Relaxed structures: Sc3V3Tl2C2

The amount of Au in Sc3V3Tl2C2 was varied, by putting it in place of one Tl atom (next to 8 Sc and 4 V) in cells of 40 and 20 atoms. In each cell the atoms and the lattice relaxed.

Au substituting for Tl (next to 8 Sc and 4 V) in Sc3V3Tl2C2 (P-4m2), 12.5% Au, spin-polarized, relaxed in PBE (GPAW):
{"group": "I-4m2", "cell": {"a": 8.649, "c": 17.151}, "sites": [["Au", "2a", 0, 0, 0], ["C", "16j", 0.2496, 0.25, 0.8692], ["Sc", "8g", 0.2433, 0.2433, 0], ["Sc", "8i", 0, 0.2406, 0.128], ["Sc", "8i", 0, 0.2494, 0.6292], ["Tl", "2b", 0, 0, 0.5], ["Tl", "2c", 0, 0.5, 0.25], ["Tl", "2d", 0, 0.5, 0.75], ["Tl", "4e", 0, 0, 0.2515], ["Tl", "4f", 0, 0.5, 0.0007], ["V", "8h", 0.249, 0.251, 0.25], ["V", "8i", 0, 0.2512, 0.8668], ["V", "8i", 0, 0.2523, 0.3688]]}

Au substituting for Tl (next to 8 Sc and 4 V) in Sc3V3Tl2C2 (P-4m2), 25% Au, spin-polarized, relaxed in PBE (GPAW):
{"group": "I-42m", "cell": {"a": 6.096, "c": 17.158}, "sites": [["Au", "2a", 0, 0, 0], ["C", "8h", 0, 0.5, 0.1309], ["Sc", "4c", 0, 0.5, 0], ["Sc", "8i", 0.2346, 0.2346, 0.126], ["Tl", "2b", 0, 0, 0.5], ["Tl", "4e", 0, 0, 0.2529], ["V", "4d", 0, 0.5, 0.25], ["V", "8i", 0.2448, 0.2448, 0.3681]]}
